Orthorhombic Ta2NbWMo2 from first principles

The starting structure is that of TaMo (Cmmm), with 1/3 of the Ta replaced by Nb and 1/3 of the Mo replaced by W in one ordered arrangement.

The DFT code relaxed the cell in PBEsol, with the DFT code's soft PAW datasets, plane waves to 420 eV, Gaussian smearing of 0.1 eV. A copy was also relaxed with the machine-learned potential PET-OMat-S.

Computing times, on virtual CPUs of a shared Intel Xeon (Granite Rapids) server
Method | k-points | One run
PBEsol | 13×13×3 | 2.4 min on 1 CPU
r2SCAN+D3(BJ) | 13×13×3 | 3.2 min on 1 CPU
PET-OMat-S | n/a | under 1 s on 1 CPU
One run is the wall time to compute the 6-atom cell from scratch, at fixed geometry with those k-points, plus any analysis of its bands, orbitals and charges, which differs between methods.

The density of states is a broadened average over interpolated bands, and can be 20% or more from the value at the Fermi level itself.

The crystal is orthorhombic (Cmm2). Its primitive cell in fractional coordinates:
a, b, c = 2.793, 2.793, 13.421 Å; α, β, γ = 90°, 90°, 110.09°
Nb 0.5 0.5 0.5014
Mo 0 0 0.9993
Mo 0 0 0.6677
Ta 0.5 0.5 0.1653
Ta 0.5 0.5 0.8334
W 0 0 0.333

At 0 K, PBEsol finds no imaginary vibration at the zone centre.

Property | Method and value
Formation energy (eV/atom) | PBEsol gives −0.084, PET-OMat-S gives −0.071
Volume per atom (Å³) | PBEsol gives 16.39, PET-OMat-S gives 16.97
Bulk modulus (GPa) | PBEsol gives 245, PET-OMat-S gives 223
Density of states at E_F (states/eV per atom) | PBEsol gives 0.66
Shear modulus (GPa) | PBEsol gives 83, PET-OMat-S gives 63
Debye temperature from elasticity (K) | PBEsol gives 320, PET-OMat-S gives 282
Highest phonon at Γ (cm⁻¹) | PBEsol gives 234, PET-OMat-S gives 218

It has no band gap in PBEsol.